Tetragonal MgYZr2C from first principles

MgYZr2C was built from MgScZr2C (P4/mmm) by replacing Sc by Y.

How was it computed?
The geometry is from r2SCAN (our DFT code, 500 eV cutoff) under symmetry constraints. Values from PBEsol (our DFT code) follow a separate relaxation.

Computing times, on virtual CPUs of a shared AMD EPYC server
Method | k-points | One run
r2SCAN (our DFT code) | 8×8×8 | 46 s on 1 CPU
PBEsol (our DFT code) | 8×8×8 | 34 s on 1 CPU
SCAN (GPAW) | 8×8×8 | not given
MS-B86bl (VASP) | 8×8×8 | not given
HSE06 (our DFT code) | 7×7×7 | 32 s on 4 CPUs
One run is the wall time to compute the 5-atom cell from scratch, at fixed geometry with those k-points, plus any analysis of its bands, orbitals and charges, which differs between methods.

The formation energy's elemental references include diamond-cubic C. The plasma energy is the unscreened one, from the bands' slopes on the Fermi surface, which was sampled on a fine grid of its own, and not on the k-mesh. It is not the plasmon's energy, which is shifted by transitions between bands. Among metals that have been measured, Drude fits to optical data mostly come within 10% of such values for simple and noble metals. They are up to about 40% lower for transition metals and their compounds, and lower still for strongly correlated ones. The mean over directions is a root mean square. The resistivity is only the part that phonons cause in a perfect, ordered crystal, by the Boltzmann equation with harmonic phonons and no thermal expansion. In tests, half of 74 compounds measured 1.1 to 2 times r2SCAN's value, or 1.2 to 2.1 times PBEsol's, in part from their defects. A quarter measured more, carbides often several times as much, and a few about a third less than was computed. The mean over directions is the inverse of the mean conductivity, and is near a polycrystal's value.

What does the calculation predict?
Property | r2SCAN | PBEsol
Formation energy (eV/atom) | −0.362 | −0.287
Volume per atom (Å³) | 21.04 | 20.40
Resistivity from phonons at 300 K (mean over directions), in μΩ cm | 46.0 | 49.5
Drude plasma energy (mean over directions), in eV | 3.26 | 3.54

It has no band gap in r2SCAN, and the states at the Fermi level are mainly Zr d. It has none in HSE06 either.

What is known of its stability?
At 0 K, r2SCAN finds no imaginary vibration in a supercell of 135 atoms.

Where are the atoms?
The crystal is tetragonal (P4/mmm). Its primitive cell in POSCAR format:
MgYZr2C
1.0
4.6299 0 0
0 4.6299 0
0 0 4.9081
C Mg Y Zr
1 1 1 2
Direct
0 0 0.5
0.5 0.5 0
0 0 0
0 0.5 0.5
0.5 0 0.5